Relaxed structures from a DFT study of P on Sb's site in Sb2Se3 (Pnma)

They can include metastable forms and reference structures, such as a clean host or a free molecule. Learned potentials proposed many of the starting structures, and made any amorphous part.

A periodic cell (PSb23Se36), relaxed in r2SCAN+rVV10:
60
Lattice="0 0 -11.609 0 -11.9659 0 -12.0115 0 0" pbc="T T T"
Sb -4.265 -8.976 -11.181
Sb -4.257 -4.974 -11.173
Sb -4.266 -0.971 -11.181
Se -10.494 -9.235 -10.899
Se -10.523 -5.019 -10.935
Se -10.488 -0.816 -10.883
Se -6.64 -8.976 -10.111
Se -6.636 -4.986 -10.112
Se -6.641 -0.995 -10.109
P -11.259 -11.003 -9.604
Sb -11.673 -7.065 -9.571
Sb -11.678 -2.969 -9.56
Se -3.467 -10.961 -9.374
Se -3.464 -6.977 -9.366
Se -3.46 -2.984 -9.37
Se -9.507 -10.988 -8.102
Se -9.484 -7.025 -8.064
Se -9.486 -2.984 -8.059
Sb -5.627 -10.942 -7.822
Sb -5.619 -6.95 -7.783
Sb -5.617 -2.964 -7.783
Se -0.616 -4.99 -7.374
Se -0.659 -8.971 -7.294
Se -0.649 -0.987 -7.294
Se -4.479 -8.948 -6.421
Se -4.463 -4.95 -6.413
Se -4.473 -0.954 -6.423
Sb -10.255 -5.007 -6.269
Sb -10.299 -8.979 -6.236
Sb -10.293 -1.036 -6.233
Sb -1.752 -10.951 -5.387
Sb -1.726 -6.975 -5.399
Sb -1.727 -2.959 -5.412
Se -7.594 -11.007 -5.186
Se -7.557 -7.009 -5.188
Se -7.557 -3.035 -5.188
Se -11.347 -6.977 -4.355
Se -11.347 -3.008 -4.367
Se -11.386 -10.971 -4.325
Sb -6.424 -9.011 -3.821
Sb -6.389 -5.016 -3.812
Sb -6.426 -1.021 -3.817
Se -2.514 -8.942 -3.592
Se -2.469 -4.964 -3.566
Se -2.509 -1.002 -3.588
Se -8.577 -8.979 -2.231
Se -8.559 -4.994 -2.238
Se -8.577 -1.009 -2.232
Sb -0.395 -8.98 -1.979
Sb -0.334 -4.946 -1.964
Sb -0.388 -0.922 -1.985
Se -5.38 -10.971 -1.503
Se -5.395 -6.982 -1.499
Se -5.393 -2.994 -1.497
Se -1.591 -10.936 -0.652
Se -1.502 -6.948 -0.611
Se -1.505 -2.929 -0.616
Sb -7.768 -10.982 -0.428
Sb -7.765 -6.986 -0.429
Sb -7.762 -3.017 -0.429

A periodic cell (PSb23Se36, charge +2), relaxed in r2SCAN+rVV10:
60
Lattice="0 0 -11.609 0 -11.9659 0 -12.0115 0 0" pbc="T T T"
Sb -4.258 -4.966 -11.224
Sb -4.24 -0.986 -11.16
Sb -4.238 -8.963 -11.143
Se -11.235 -9.726 -11.048
Se -10.607 -5.025 -10.871
Se -10.44 -1.038 -10.821
Se -6.591 -8.971 -10.067
Se -6.62 -4.974 -10.118
Se -6.61 -0.971 -10.111
Sb -11.832 -3.004 -9.677
P -11.4 -11.411 -9.43
Se -3.374 -10.959 -9.363
Se -3.423 -6.961 -9.378
Sb -11.967 -6.894 -9.403
Se -3.438 -2.964 -9.387
Se -9.549 -10.939 -8.2
Se -9.58 -7.077 -8.196
Se -9.564 -3.004 -8.109
Sb -5.551 -10.93 -7.825
Sb -5.586 -6.938 -7.754
Sb -5.579 -2.955 -7.761
Se -0.664 -5.027 -7.394
Se -0.726 -8.981 -7.268
Se -0.682 -1.032 -7.219
Se -4.454 -8.93 -6.386
Sb -10.198 -4.993 -6.435
Se -4.422 -4.936 -6.392
Se -4.439 -0.961 -6.372
Sb -10.32 -8.969 -6.291
Sb -10.307 -1.09 -6.228
Sb -1.75 -10.97 -5.395
Sb -1.778 -6.951 -5.397
Se -7.612 -10.987 -5.231
Se -7.581 -6.98 -5.238
Se -7.575 -3.025 -5.205
Sb -1.773 -2.916 -5.176
Se -11.36 -6.937 -4.393
Se -11.37 -10.954 -4.305
Se -11.292 -3.002 -4.346
Sb -6.435 -0.991 -3.857
Sb -6.476 -9.003 -3.84
Sb -6.416 -5.006 -3.829
Se -2.5 -8.961 -3.566
Se -2.422 -4.941 -3.471
Se -2.413 -0.907 -3.395
Sb -0.201 -8.704 -2.37
Se -8.622 -8.953 -2.229
Se -8.565 -4.992 -2.209
Se -8.578 -0.989 -2.221
Sb -0.093 -0.963 -2.065
Sb -0.24 -4.909 -1.841
Se -5.397 -10.945 -1.544
Se -5.39 -6.977 -1.485
Se -5.363 -2.975 -1.501
Se -1.452 -6.929 -0.696
Se -1.105 -10.711 -0.555
Se -1.426 -2.866 -0.614
Sb -7.749 -10.967 -0.459
Sb -7.751 -6.961 -0.419
Sb -7.719 -3.005 -0.406

A periodic cell (PSb23Se36, charge -2), relaxed in r2SCAN+rVV10:
60
Lattice="0 0 -11.609 0 -11.9659 0 -12.0115 0 0" pbc="T T T"
Sb -4.293 -5.016 -11.167
Sb -4.283 -8.951 -11.126
Se -10.427 -8.819 -11.145
Se -10.484 -4.968 -11.026
Sb -4.162 -0.986 -11.029
Se -10.632 -0.791 -10.984
P -0.378 -11.476 -10.329
Se -6.678 -8.995 -10.071
Se -6.654 -5.005 -10.062
Se -6.604 -1.019 -10.059
Sb -11.655 -7.004 -9.814
Sb -11.693 -2.91 -9.779
Se -3.51 -10.955 -9.273
Se -3.481 -6.991 -9.327
Se -3.456 -3.011 -9.298
Se -9.505 -2.935 -8.171
Se -9.53 -10.933 -8.095
Se -9.495 -6.973 -8.103
Sb -5.664 -2.991 -7.76
Sb -5.74 -10.957 -7.742
Sb -5.655 -6.969 -7.728
Se -0.629 -8.941 -7.258
Se -0.65 -4.911 -7.324
Se -0.637 -0.958 -7.256
Sb -10.198 -9.056 -6.355
Se -4.475 -8.965 -6.405
Se -4.468 -4.968 -6.402
Se -4.508 -0.974 -6.392
Sb -10.185 -0.904 -6.413
Sb -10.27 -5.027 -6.342
Sb -1.702 -2.888 -5.471
Sb -1.673 -10.83 -5.383
Sb -1.694 -6.968 -5.391
Se -7.488 -11.016 -5.095
Se -7.506 -7.052 -5.121
Se -7.546 -3.066 -5.137
Se -11.329 -6.864 -4.352
Se -11.307 -10.94 -4.323
Se -11.419 -2.975 -4.242
Sb -6.35 -1.079 -3.791
Sb -6.263 -9.024 -3.746
Sb -6.361 -5.049 -3.746
Se -2.555 -4.952 -3.573
Se -2.508 -0.923 -3.581
Se -2.405 -8.908 -3.523
Se -8.488 -9.035 -2.244
Se -8.56 -5.017 -2.222
Sb -0.293 -1.058 -2.199
Se -8.542 -1.046 -2.21
Sb -0.4 -4.944 -2.096
Sb -0.138 -8.799 -1.884
Se -5.34 -11.007 -1.466
Se -5.38 -7.001 -1.438
Se -5.373 -3.029 -1.437
Se -1.462 -10.97 -0.661
Se -1.509 -2.92 -0.671
Se -1.55 -6.952 -0.604
Sb -7.721 -11.07 -0.412
Sb -7.876 -7.124 -0.401
Sb -7.749 -3.094 -0.387

A periodic cell (PSb23Se36, charge -1, atomic moments summing to 0.5 μB), relaxed in r2SCAN+rVV10:
60
Lattice="0 0 -11.609 0 -11.9659 0 -12.0115 0 0" pbc="T T T"
Sb -4.245 -8.957 -11.161
Sb -4.293 -4.947 -11.192
Sb -4.275 -0.983 -11.21
Se -10.381 -1.194 -11.094
Se -10.472 -9.097 -10.851
Se -10.471 -5.075 -10.948
Se -6.642 -8.968 -10.125
Se -6.654 -4.979 -10.092
Se -6.661 -0.989 -10.133
Sb -11.638 -2.992 -9.751
Sb -11.672 -7.024 -9.56
P -11.277 -10.761 -9.522
Se -3.458 -10.952 -9.376
Se -3.466 -6.966 -9.365
Se -3.468 -2.969 -9.381
Se -9.511 -10.932 -8.097
Se -9.505 -6.987 -8.005
Se -9.531 -2.977 -8.039
Sb -5.623 -10.922 -7.82
Sb -5.634 -6.92 -7.8
Sb -5.626 -2.95 -7.804
Se -0.64 -8.978 -7.253
Se -0.636 -4.99 -7.279
Se -0.681 -0.951 -7.26
Se -4.478 -8.938 -6.423
Se -4.462 -4.94 -6.433
Se -4.465 -0.947 -6.439
Sb -10.311 -1.014 -6.253
Sb -10.297 -8.96 -6.166
Sb -10.27 -4.966 -6.233
Sb -1.73 -6.97 -5.413
Sb -1.743 -2.906 -5.379
Sb -1.749 -10.967 -5.333
Se -7.564 -11.007 -5.177
Se -7.547 -6.995 -5.178
Se -7.532 -3.009 -5.176
Se -11.386 -10.951 -4.261
Se -11.381 -6.97 -4.288
Se -11.361 -2.961 -4.337
Sb -6.407 -8.998 -3.843
Sb -6.397 -4.989 -3.768
Sb -6.346 -1.027 -3.813
Se -2.5 -4.963 -3.562
Se -2.531 -8.934 -3.538
Se -2.481 -0.992 -3.529
Se -8.534 -0.987 -2.265
Se -8.575 -8.957 -2.243
Se -8.59 -4.982 -2.249
Sb -0.41 -8.988 -1.97
Sb -0.371 -4.977 -2.007
Sb -0.295 -0.954 -1.873
Se -5.381 -10.954 -1.497
Se -5.39 -6.962 -1.496
Se -5.384 -2.982 -1.514
Se -1.523 -10.963 -0.571
Se -1.517 -6.943 -0.59
Se -1.539 -2.964 -0.606
Sb -7.763 -10.934 -0.436
Sb -7.767 -6.948 -0.437
Sb -7.849 -2.914 -0.431

A periodic cell (PSb23Se36), relaxed in r2SCAN+rVV10:
60
Lattice="0 0 -11.609 0 -11.9659 0 -12.0115 0 0" pbc="T T T"
Sb -4.261 -4.971 -11.205
Sb -4.273 -8.963 -11.109
Sb -4.278 -0.975 -11.116
Se -10.458 -9.012 -10.986
Se -10.481 -5.025 -10.981
Se -10.465 -1.039 -10.988
Se -6.642 -8.983 -10.074
Se -6.653 -4.987 -10.125
Se -6.649 -0.974 -10.09
Sb -11.674 -7.028 -9.661
Sb -11.683 -3.01 -9.663
Sb -11.652 -11 -9.635
Se -3.468 -2.989 -9.351
Se -3.443 -10.964 -9.32
Se -3.468 -6.96 -9.349
Se -9.502 -10.981 -8.057
Se -9.532 -3.006 -8.053
Se -9.528 -6.987 -8.048
Sb -5.655 -10.94 -7.806
Sb -5.655 -6.952 -7.821
Sb -5.655 -2.966 -7.83
Se -0.657 -8.976 -7.295
Se -0.667 -4.98 -7.272
Se -0.659 -0.988 -7.293
Se -4.48 -8.935 -6.436
Se -4.511 -4.952 -6.417
Se -4.488 -0.974 -6.434
Sb -10.286 -8.985 -6.257
Sb -10.286 -1.017 -6.259
Sb -10.293 -4.998 -6.24
Sb -1.746 -10.948 -5.36
Sb -1.765 -6.953 -5.369
Sb -1.764 -2.976 -5.365
Se -7.506 -11.005 -5.226
Se -7.601 -7.049 -5.103
Se -7.601 -2.994 -5.102
Se -11.383 -10.968 -4.304
Se -11.39 -6.979 -4.319
Se -11.388 -2.99 -4.313
Sb -6.287 -9.009 -3.915
Sb -6.285 -1.027 -3.916
Sb -6.437 -5.014 -3.736
Se -2.526 -4.971 -3.554
Se -2.516 -8.963 -3.548
Se -2.518 -0.976 -3.546
Se -8.415 -9.186 -2.198
Se -8.563 -4.995 -2.168
Se -8.419 -0.8 -2.194
Sb -0.355 -8.946 -1.98
Sb -0.352 -4.953 -1.998
Sb -0.354 -0.956 -1.979
Se -5.404 -10.969 -1.508
Se -5.354 -6.987 -1.473
Se -5.358 -2.984 -1.484
P -7.589 -10.984 -0.861
Se -1.546 -10.927 -0.63
Se -1.545 -6.939 -0.631
Se -1.546 -2.956 -0.634
Sb -7.708 -7.067 -0.361
Sb -7.704 -2.926 -0.353

A periodic cell (PSb23Se36, charge +2), relaxed in r2SCAN+rVV10:
60
Lattice="0 0 -11.609 0 -11.9659 0 -12.0115 0 0" pbc="T T T"
Sb -4.38 -4.931 -11.259
Sb -4.121 -9.033 -11.074
Sb -4.151 -0.795 -11.059
Se -10.414 -9.039 -10.961
Se -10.504 -5.043 -10.993
Se -10.438 -1.048 -10.954
Se -6.788 -4.981 -10.228
Se -6.641 -9.676 -10.127
Se -6.658 -0.127 -10.132
Sb -11.628 -11.011 -9.625
Sb -11.65 -7.058 -9.63
Sb -11.68 -3.022 -9.639
Se -3.633 -7.003 -9.396
Se -3.672 -2.884 -9.407
Se -3.226 -10.934 -9.229
Se -9.5 -10.996 -7.986
Se -9.512 -7.002 -8.026
Se -9.536 -3.024 -8.03
Sb -5.781 -7.003 -7.699
Sb -5.793 -2.911 -7.702
Sb -5.46 -10.935 -7.585
Se -0.684 -4.999 -7.258
Se -0.634 -8.973 -7.229
Se -0.65 -1.021 -7.239
Se -4.546 -4.941 -6.565
Se -4.384 -1.114 -6.352
Se -4.357 -8.754 -6.343
Sb -10.266 -9.005 -6.211
Sb -10.309 -5.013 -6.244
Sb -10.283 -1.033 -6.215
Se -7.387 -10.972 -5.273
Sb -1.726 -10.97 -5.31
Sb -1.707 -6.992 -5.314
Sb -1.731 -2.978 -5.308
Se -7.52 -6.926 -5.17
Se -7.576 -3.069 -5.122
Se -11.366 -10.988 -4.278
Se -11.362 -6.981 -4.21
Se -11.376 -3.022 -4.228
Sb -6.206 -8.967 -3.917
Sb -6.261 -1.021 -3.879
Sb -6.278 -4.986 -3.846
Se -2.49 -8.993 -3.506
Se -2.601 -4.986 -3.527
Se -2.498 -0.979 -3.503
Se -8.51 -9.097 -2.445
Se -8.535 -0.841 -2.409
Se -8.522 -5.042 -2.247
Sb -0.465 -4.965 -1.96
Sb -0.335 -8.943 -1.937
Sb -0.338 -0.993 -1.927
Se -5.497 -10.957 -1.776
Se -5.357 -7.083 -1.451
Se -5.41 -2.87 -1.434
P -7.708 -10.975 -1.171
Se -1.519 -10.948 -0.572
Sb -7.779 -7.071 -0.556
Se -1.584 -7.005 -0.569
Se -1.599 -2.918 -0.569
Sb -7.808 -3.074 -0.491

A periodic cell (PSb23Se36, charge -2), relaxed in r2SCAN+rVV10:
60
Lattice="0 0 -11.609 0 -11.9659 0 -12.0115 0 0" pbc="T T T"
Sb -4.369 -0.872 -11.374
Sb -4.373 -9.074 -11.345
Sb -4.215 -4.966 -11.104
Se -10.461 -5.025 -10.964
Se -10.45 -8.982 -10.949
Se -10.456 -1.083 -10.931
Se -6.654 -4.982 -10.151
Se -6.653 -0.965 -10.156
Se -6.664 -8.999 -10.141
Sb -11.654 -11.005 -9.697
Sb -11.71 -6.983 -9.622
Sb -11.718 -3.059 -9.637
Se -3.469 -10.96 -9.483
Se -3.455 -6.949 -9.393
Se -3.459 -2.991 -9.393
Se -9.484 -10.979 -8.051
Se -9.519 -6.982 -8.046
Se -9.524 -3.031 -8.04
Sb -5.583 -10.925 -7.804
Sb -5.599 -6.969 -7.839
Sb -5.605 -2.917 -7.847
Se -0.637 -8.975 -7.253
Se -0.629 -0.997 -7.266
Se -0.634 -4.988 -7.198
Se -4.398 -8.943 -6.481
Se -4.388 -0.963 -6.487
Se -4.52 -4.945 -6.405
Sb -10.237 -9.001 -6.267
Sb -10.236 -1.013 -6.263
Sb -10.233 -5.003 -6.205
Sb -1.721 -2.988 -5.357
Sb -1.73 -10.943 -5.317
Sb -1.725 -6.963 -5.318
Se -7.425 -10.988 -5.215
Se -7.556 -7.081 -5.101
Se -7.564 -2.935 -5.096
Se -11.343 -10.974 -4.31
Se -11.351 -6.981 -4.274
Se -11.349 -2.993 -4.282
Sb -6.478 -5.014 -3.814
Sb -6.276 -9.074 -3.71
Sb -6.3 -0.951 -3.72
Se -2.429 -8.965 -3.503
Se -2.504 -4.967 -3.517
Se -2.432 -1 -3.517
Se -8.585 -9.205 -2.223
Se -8.577 -4.987 -2.199
Se -8.599 -0.776 -2.221
Sb -0.305 -4.957 -1.988
Sb -0.237 -0.972 -2
Sb -0.228 -8.932 -1.945
Se -5.102 -10.964 -1.721
Se -5.406 -6.996 -1.543
Se -5.401 -2.974 -1.535
P -8.265 -10.98 -0.807
Se -1.4 -10.937 -0.592
Se -1.494 -6.956 -0.623
Se -1.483 -2.949 -0.626
Sb -7.722 -7.092 -0.385
Sb -7.71 -2.905 -0.357

A periodic cell (PSb23Se36, charge +2), relaxed in r2SCAN+rVV10:
60
Lattice="0 0 -11.609 0 -11.9659 0 -12.0115 0 0" pbc="T T T"
Sb -4.244 -8.973 -11.196
Sb -4.263 -4.966 -11.215
Sb -4.267 -0.976 -11.161
Se -10.482 -1.146 -10.993
Se -10.601 -5.059 -10.842
P -11.987 -11.554 -10.283
Se -10.491 -9.802 -10.157
Se -6.641 -4.994 -10.157
Se -6.603 -8.988 -10.124
Se -6.631 -0.99 -10.088
Sb -11.839 -3.06 -9.702
Se -3.418 -10.945 -9.379
Se -3.435 -6.974 -9.397
Se -3.463 -2.999 -9.39
Sb -11.878 -6.928 -9.278
Se -9.43 -10.678 -8.186
Se -9.533 -7.014 -8.066
Se -9.6 -2.98 -8.098
Sb -5.605 -10.931 -7.852
Sb -5.583 -6.945 -7.779
Sb -5.624 -2.97 -7.801
Se -0.666 -5.062 -7.358
Se -0.78 -0.938 -7.264
Se -0.683 -8.942 -7.182
Se -4.47 -8.937 -6.387
Se -4.449 -4.952 -6.406
Sb -10.211 -4.926 -6.366
Se -4.485 -0.979 -6.423
Sb -10.421 -1.054 -6.26
Sb -10.276 -8.95 -6.188
Sb -1.791 -10.907 -5.4
Se -7.654 -11.008 -5.29
Sb -1.795 -6.933 -5.305
Sb -1.847 -2.834 -5.328
Se -7.582 -6.988 -5.221
Se -7.595 -3.052 -5.228
Se -11.355 -2.94 -4.459
Se -11.423 -10.977 -4.29
Se -11.396 -6.917 -4.233
Sb -6.483 -9.021 -3.893
Sb -6.483 -1.016 -3.878
Sb -6.401 -5.007 -3.831
Se -2.474 -8.98 -3.458
Se -2.444 -4.896 -3.497
Se -2.514 -0.941 -3.495
Sb -0.158 -8.787 -2.269
Se -8.608 -1.006 -2.264
Se -8.627 -8.993 -2.234
Se -8.576 -4.997 -2.238
Sb -0.25 -1.055 -2.106
Sb -0.301 -4.953 -1.87
Se -5.356 -10.98 -1.563
Se -5.401 -6.997 -1.539
Se -5.379 -2.972 -1.538
Se -1.217 -10.975 -0.566
Se -1.393 -6.99 -0.637
Se -1.537 -2.931 -0.607
Sb -7.716 -10.985 -0.484
Sb -7.753 -6.983 -0.454
Sb -7.742 -3.026 -0.467

A periodic cell (PSb23Se36, charge +2), relaxed in r2SCAN+rVV10:
60
Lattice="0 0 -11.609 0 -11.9659 0 -12.0115 0 0" pbc="T T T"
Sb -4.278 -9.039 -11.213
Sb -4.268 -0.986 -11.182
Sb -4.161 -5.025 -11.076
Se -10.529 -5.025 -10.836
Se -10.502 -0.822 -10.798
Se -10.493 -9.371 -10.607
P -11.961 -11.088 -10.288
Se -6.647 -5.027 -10.295
Se -6.639 -8.991 -10.12
Se -6.639 -1.057 -10.106
Sb -11.758 -2.978 -9.604
Sb -11.752 -7.108 -9.515
Se -3.383 -10.989 -9.447
Se -3.451 -6.981 -9.371
Se -3.45 -3.068 -9.37
Se -9.51 -7.034 -8.026
Se -9.534 -2.954 -8.022
Sb -5.536 -10.971 -7.831
Sb -5.604 -6.984 -7.721
Sb -5.611 -2.986 -7.732
Se -9.013 -10.906 -7.463
Se -0.676 -4.994 -7.29
Se -0.611 -8.976 -7.172
Se -0.624 -0.934 -7.185
Se -4.377 -8.95 -6.464
Se -4.369 -1.035 -6.478
Sb -10.256 -4.972 -6.366
Se -4.442 -4.981 -6.373
Sb -10.307 -1.094 -6.064
Sb -10.287 -8.867 -6.047
Se -7.536 -11.035 -5.52
Sb -1.725 -10.937 -5.365
Sb -1.763 -6.935 -5.284
Sb -1.756 -2.923 -5.339
Se -7.53 -7.022 -5.2
Se -7.524 -3.07 -5.195
Se -11.391 -10.95 -4.2
Se -11.411 -6.905 -4.163
Se -11.389 -3.029 -4.246
Sb -6.348 -5.047 -3.822
Sb -6.494 -8.936 -3.706
Sb -6.515 -1.149 -3.691
Se -2.485 -8.968 -3.458
Se -2.512 -4.938 -3.463
Se -2.488 -0.966 -3.489
Se -8.584 -5.035 -2.271
Se -8.664 -9.078 -2.237
Se -8.675 -0.983 -2.235
Sb -0.239 -8.841 -2.122
Sb -0.252 -1.066 -2.097
Sb -0.357 -4.951 -1.871
Se -5.479 -7.128 -1.683
Se -5.473 -2.913 -1.709
Se -5.363 -11.008 -1.478
Se -1.346 -10.957 -0.616
Sb -7.805 -7.009 -0.472
Se -1.46 -6.977 -0.55
Sb -7.798 -3.081 -0.481
Se -1.486 -2.908 -0.542
Sb -7.732 -11.013 -0.355

A periodic cell (PSb23Se36, charge -1, atomic moments summing to 0.5 μB), relaxed in r2SCAN+rVV10:
60
Lattice="0 0 -11.609 0 -11.9659 0 -12.0115 0 0" pbc="T T T"
Sb -4.278 -9.05 -11.177
Sb -4.275 -1.041 -11.169
Sb -4.267 -5.053 -11.148
Se -10.448 -9.225 -10.893
Se -10.474 -4.983 -10.917
Se -10.448 -0.791 -10.874
Se -6.661 -9.048 -10.11
Se -6.66 -5.064 -10.1
Se -6.655 -1.071 -10.095
Sb -11.615 -7.041 -9.676
Sb -11.649 -2.95 -9.667
P -11.223 -10.997 -9.616
Se -3.46 -11.02 -9.36
Se -3.474 -7.043 -9.352
Se -3.473 -3.054 -9.35
Se -9.515 -10.974 -8.055
Se -9.512 -7.008 -8.022
Se -9.528 -2.96 -8.013
Sb -5.633 -10.994 -7.806
Sb -5.639 -7.008 -7.779
Sb -5.64 -3.012 -7.788
Se -0.683 -8.969 -7.258
Se -0.656 -4.969 -7.315
Se -0.69 -0.949 -7.234
Se -4.484 -9.019 -6.409
Se -4.488 -5.021 -6.406
Se -4.481 -1.031 -6.415
Sb -10.326 -8.943 -6.205
Sb -10.301 -4.973 -6.233
Sb -10.32 -1.017 -6.199
Sb -1.76 -10.91 -5.389
Sb -1.754 -6.939 -5.384
Sb -1.755 -2.936 -5.421
Se -7.584 -11.067 -5.163
Se -7.561 -7.084 -5.151
Se -7.577 -3.089 -5.156
Se -11.385 -6.964 -4.306
Se -11.388 -2.984 -4.326
Se -11.425 -10.947 -4.243
Sb -6.396 -9.088 -3.795
Sb -6.396 -5.088 -3.794
Sb -6.425 -1.096 -3.786
Se -2.531 -0.99 -3.562
Se -2.531 -8.907 -3.54
Se -2.511 -4.957 -3.536
Se -8.583 -9.061 -2.227
Se -8.575 -5.064 -2.224
Se -8.598 -1.078 -2.22
Sb -0.4 -8.969 -1.974
Sb -0.385 -4.947 -1.955
Sb -0.415 -0.912 -1.994
Se -5.373 -11.043 -1.492
Se -5.409 -7.055 -1.487
Se -5.4 -3.059 -1.476
Se -1.561 -10.946 -0.6
Se -1.53 -6.949 -0.58
Se -1.529 -2.95 -0.584
Sb -7.787 -11.066 -0.421
Sb -7.796 -7.087 -0.418
Sb -7.781 -3.098 -0.407

A periodic cell (PSb23Se36, charge -1, atomic moments summing to 0.5 μB), relaxed in r2SCAN+rVV10:
60
Lattice="0 0 -11.609 0 -11.9659 0 -12.0115 0 0" pbc="T T T"
Sb -4.214 -9.006 -11.157
Sb -4.269 -4.991 -11.195
Sb -4.247 -1.036 -11.204
Se -10.368 -1.175 -11.041
Se -10.437 -9.149 -10.875
Se -10.445 -5.105 -10.95
Se -6.609 -9.011 -10.119
Se -6.628 -5.024 -10.089
Se -6.633 -1.031 -10.125
Sb -11.622 -3.034 -9.753
P -11.238 -10.848 -9.591
Sb -11.642 -7.074 -9.582
Se -3.421 -11 -9.373
Se -3.437 -7.009 -9.365
Se -3.447 -3.011 -9.377
Se -9.496 -10.979 -8.117
Se -9.483 -7.04 -8.019
Se -9.498 -3.025 -8.048
Sb -5.588 -10.967 -7.821
Sb -5.603 -6.965 -7.797
Sb -5.604 -2.991 -7.792
Se -0.631 -9.017 -7.252
Se -0.61 -5.037 -7.293
Se -0.655 -0.99 -7.269
Se -4.449 -8.983 -6.421
Se -4.438 -4.982 -6.427
Se -4.438 -0.992 -6.431
Sb -10.276 -1.065 -6.271
Sb -10.279 -9.014 -6.193
Sb -10.243 -5.01 -6.244
Sb -1.708 -7.008 -5.406
Sb -1.704 -2.946 -5.409
Sb -1.724 -10.995 -5.337
Se -7.547 -11.052 -5.172
Se -7.527 -7.036 -5.176
Se -7.51 -3.055 -5.168
Se -11.327 -3.008 -4.356
Se -11.361 -10.999 -4.268
Se -11.354 -7.007 -4.292
Sb -6.385 -9.045 -3.842
Sb -6.374 -5.039 -3.768
Sb -6.335 -1.069 -3.797
Se -2.474 -4.998 -3.562
Se -2.507 -8.976 -3.541
Se -2.456 -1.041 -3.536
Se -8.545 -9.001 -2.238
Se -8.562 -5.025 -2.237
Se -8.521 -1.031 -2.249
Sb -0.372 -9.025 -1.984
Sb -0.341 -5.024 -2.023
Sb -0.287 -0.995 -1.899
Se -5.351 -10.998 -1.5
Se -5.365 -7.006 -1.488
Se -5.365 -3.023 -1.502
Se -1.494 -11.001 -0.586
Se -1.486 -6.988 -0.6
Se -1.505 -3.005 -0.603
Sb -7.726 -10.979 -0.426
Sb -7.743 -6.996 -0.429
Sb -7.829 -2.962 -0.416

A periodic cell (PSb23Se36, charge -2), relaxed in r2SCAN+rVV10:
60
Lattice="0 0 -11.609 0 -11.9659 0 -12.0115 0 0" pbc="T T T"
Sb -4.314 -4.926 -11.187
Se -10.373 -1.186 -11.185
Sb -4.29 -1.015 -11.174
Se -10.504 -9.129 -11.148
Sb -4.254 -8.962 -11.076
Se -10.522 -5.109 -11.031
P -0.361 -10.226 -10.37
Se -6.669 -8.967 -10.065
Sb -0.29 -7.54 -10.086
Se -6.68 -4.98 -10.077
Se -6.672 -0.983 -10.104
Sb -11.657 -3.042 -9.975
Se -3.474 -2.969 -9.361
Se -3.492 -10.969 -9.335
Se -3.503 -6.96 -9.326
Se -9.565 -10.994 -8.152
Se -9.555 -7.036 -8.15
Se -9.482 -3.008 -8.155
Sb -5.696 -10.915 -7.756
Sb -5.703 -6.916 -7.714
Sb -5.634 -2.941 -7.744
Se -0.64 -8.996 -7.165
Se -0.667 -4.938 -7.243
Se -0.663 -1.008 -7.226
Sb -10.201 -5.084 -6.476
Sb -10.191 -0.97 -6.469
Sb -10.142 -9.038 -6.44
Se -4.478 -8.929 -6.419
Se -4.434 -4.929 -6.424
Se -4.438 -0.941 -6.427
Sb -1.702 -11.012 -5.411
Sb -1.702 -6.941 -5.447
Sb -1.682 -2.952 -5.345
Se -7.49 -6.988 -5.151
Se -7.473 -11.015 -5.138
Se -7.487 -3.011 -5.143
Se -11.378 -6.939 -4.277
Se -11.377 -10.976 -4.232
Se -11.384 -2.97 -4.138
Sb -6.331 -9 -3.798
Sb -6.27 -1.044 -3.772
Sb -6.331 -4.987 -3.73
Se -2.521 -8.962 -3.607
Se -2.513 -4.993 -3.519
Se -2.504 -0.945 -3.473
Se -8.527 -8.957 -2.258
Sb -0.257 -8.935 -2.336
Se -8.492 -0.976 -2.272
Se -8.558 -4.976 -2.25
Sb -0.288 -4.945 -2.056
Sb -0.218 -1.056 -2.077
Se -5.356 -10.943 -1.483
Se -5.396 -6.952 -1.457
Se -5.408 -2.986 -1.45
Se -1.614 -7.015 -0.762
Se -1.522 -10.792 -0.692
Se -1.51 -2.973 -0.645
Sb -7.742 -10.941 -0.433
Sb -7.778 -6.893 -0.406
Sb -7.948 -2.901 -0.382

A periodic cell (PSb23Se36, charge -2), relaxed in r2SCAN+rVV10:
60
Lattice="0 0 -11.609 0 -11.9659 0 -12.0115 0 0" pbc="T T T"
Se -10.202 -9.126 -11.213
Sb -4.211 -8.923 -11.194
Sb -4.303 -4.9 -11.23
Sb -4.297 -0.968 -11.239
Se -10.365 -1.186 -11.106
Se -10.412 -5.03 -10.979
Se -6.617 -8.935 -10.184
Se -6.668 -4.955 -10.126
Se -6.674 -0.957 -10.135
Sb -11.614 -3.045 -9.826
P -11.311 -10.238 -9.527
Sb -11.573 -7.588 -9.492
Se -3.448 -10.925 -9.408
Se -3.454 -6.932 -9.402
Se -3.489 -2.938 -9.395
Se -9.612 -10.709 -8.033
Se -9.532 -2.958 -8.016
Sb -5.621 -10.89 -7.869
Se -9.509 -7.096 -7.941
Sb -5.615 -6.889 -7.823
Sb -5.644 -2.91 -7.823
Se -0.702 -5.011 -7.224
Se -0.749 -0.888 -7.24
Se -0.73 -8.894 -6.919
Se -4.434 -8.904 -6.476
Se -4.443 -4.9 -6.465
Se -4.468 -0.91 -6.474
Sb -10.38 -0.984 -6.291
Sb -10.335 -4.919 -6.238
Sb -10.303 -8.937 -5.976
Sb -1.782 -6.893 -5.271
Sb -1.761 -2.899 -5.335
Se -7.517 -10.981 -5.214
Sb -1.811 -10.982 -5.225
Se -7.49 -6.959 -5.203
Se -7.513 -2.984 -5.2
Se -11.327 -2.932 -4.376
Se -11.426 -10.978 -4.17
Se -11.422 -6.86 -4.135
Sb -6.314 -8.978 -3.909
Sb -6.358 -4.938 -3.779
Sb -6.335 -1.02 -3.807
Se -2.6 -8.926 -3.459
Se -2.499 -4.829 -3.438
Se -2.493 -1.017 -3.445
Se -8.479 -8.93 -2.325
Se -8.575 -4.949 -2.294
Se -8.547 -0.961 -2.307
Sb -0.418 -8.967 -1.981
Sb -0.319 -4.95 -1.888
Sb -0.254 -0.951 -1.781
Se -5.31 -10.928 -1.569
Se -5.344 -6.924 -1.537
Se -5.424 -2.953 -1.517
Se -1.5 -6.933 -0.564
Sb -7.713 -10.903 -0.513
Se -1.472 -10.939 -0.519
Sb -7.731 -6.915 -0.48
Se -1.542 -2.921 -0.502
Sb -7.969 -2.918 -0.429
